Relaxed structures: TiNb3Mo4

In TiNb3Mo4, one Nb atom in 12 (site 1 of 2) was replaced by V or Ta. All runs used one cell of 32 atoms, in which the atoms and the lattice relaxed.

V substituting for Nb (site 1 of 2) in TiNb3Mo4 (Pmmm), 1 in 12, relaxed in r2SCAN:
{"group": "Fmmm", "cell": {"a": 9.022, "b": 12.783, "c": 18.069}, "sites": [["Mo", "16k", 0.25, 0.125, 0.25], ["Mo", "16m", 0, 0.1234, 0.1235], ["Mo", "16m", 0, 0.1254, 0.3751], ["Mo", "16o", 0.2471, 0.1238, 0], ["Nb", "4b", 0, 0, 0.5], ["Nb", "8h", 0, 0.2486, 0], ["Nb", "16j", 0.25, 0.25, 0.1268], ["Nb", "16n", 0.2487, 0, 0.1263], ["Ti", "8c", 0, 0.25, 0.25], ["Ti", "8i", 0, 0, 0.2498], ["V", "4a", 0, 0, 0]]}

V substituting for Nb (site 1 of 2) in TiNb3Mo4 (Pmmm), 1 in 12, relaxed in PBEsol:
{"group": "Fmmm", "cell": {"a": 8.959, "b": 12.68, "c": 17.912}, "sites": [["Mo", "16k", 0.25, 0.1249, 0.25], ["Mo", "16m", 0, 0.1235, 0.1237], ["Mo", "16m", 0, 0.1253, 0.3748], ["Mo", "16o", 0.2472, 0.1239, 0], ["Nb", "4b", 0, 0, 0.5], ["Nb", "8h", 0, 0.2487, 0], ["Nb", "16j", 0.25, 0.25, 0.1266], ["Nb", "16n", 0.2487, 0, 0.1261], ["Ti", "8c", 0, 0.25, 0.25], ["Ti", "8i", 0, 0, 0.2498], ["V", "4a", 0, 0, 0]]}

V substituting for Nb (site 1 of 2) in TiNb3Mo4 (Pmmm), 1 in 12, relaxed in HSE06 (doubtful: the cells may differ in a second way, such as a distortion that only some of them made, so their differences needn't come from the stated change):
{"group": "Fmmm", "cell": {"a": 8.962, "b": 12.732, "c": 18.008}, "sites": [["Mo", "16k", 0.25, 0.125, 0.25], ["Mo", "16m", 0, 0.1232, 0.1231], ["Mo", "16m", 0, 0.1255, 0.3753], ["Mo", "16o", 0.2467, 0.1237, 0], ["Nb", "4b", 0, 0, 0.5], ["Nb", "8h", 0, 0.2486, 0], ["Nb", "16j", 0.25, 0.25, 0.127], ["Nb", "16n", 0.249, 0, 0.1265], ["Ti", "8c", 0, 0.25, 0.25], ["Ti", "8i", 0, 0, 0.2496], ["V", "4a", 0, 0, 0]]}

Ta substituting for Nb (site 1 of 2) in TiNb3Mo4 (Pmmm), 1 in 12, relaxed in r2SCAN:
{"group": "Fmmm", "cell": {"a": 9.058, "b": 12.833, "c": 18.081}, "sites": [["Mo", "16k", 0.25, 0.1249, 0.25], ["Mo", "16m", 0, 0.1249, 0.3746], ["Mo", "16m", 0, 0.1251, 0.1255], ["Mo", "16o", 0.2497, 0.1252, 0.5], ["Nb", "4b", 0, 0, 0.5], ["Nb", "8h", 0, 0.2495, 0], ["Nb", "16j", 0.25, 0.25, 0.1272], ["Nb", "16n", 0.2494, 0, 0.1269], ["Ta", "4a", 0, 0, 0], ["Ti", "8c", 0, 0.25, 0.25], ["Ti", "8i", 0, 0, 0.2501]]}

Ta substituting for Nb (site 1 of 2) in TiNb3Mo4 (Pmmm), 1 in 12, relaxed in PBEsol:
{"group": "Fmmm", "cell": {"a": 8.99, "b": 12.725, "c": 17.948}, "sites": [["Mo", "16k", 0.25, 0.1249, 0.25], ["Mo", "16m", 0, 0.1249, 0.3744], ["Mo", "16m", 0, 0.1251, 0.1256], ["Mo", "16o", 0.2496, 0.1252, 0.5], ["Nb", "4b", 0, 0, 0.5], ["Nb", "8h", 0, 0.2496, 0], ["Nb", "16j", 0.25, 0.25, 0.127], ["Nb", "16n", 0.2496, 0, 0.1268], ["Ta", "4a", 0, 0, 0], ["Ti", "8c", 0, 0.25, 0.25], ["Ti", "8i", 0, 0, 0.2501]]}

Ta substituting for Nb (site 1 of 2) in TiNb3Mo4 (Pmmm), 1 in 12, relaxed in HSE06:
{"group": "Fmmm", "cell": {"a": 9.103, "b": 12.79, "c": 17.808}, "sites": [["Mo", "16k", 0.25, 0.1249, 0.25], ["Mo", "16m", 0, 0.1249, 0.1258], ["Mo", "16m", 0, 0.1253, 0.374], ["Mo", "16o", 0.2495, 0.1253, 0], ["Nb", "4a", 0, 0, 0], ["Nb", "8h", 0, 0.2496, 0.5], ["Nb", "16j", 0.25, 0.25, 0.1274], ["Nb", "16n", 0.2494, 0, 0.3729], ["Ta", "4b", 0, 0, 0.5], ["Ti", "8c", 0, 0.25, 0.25], ["Ti", "8i", 0, 0, 0.2499]]}
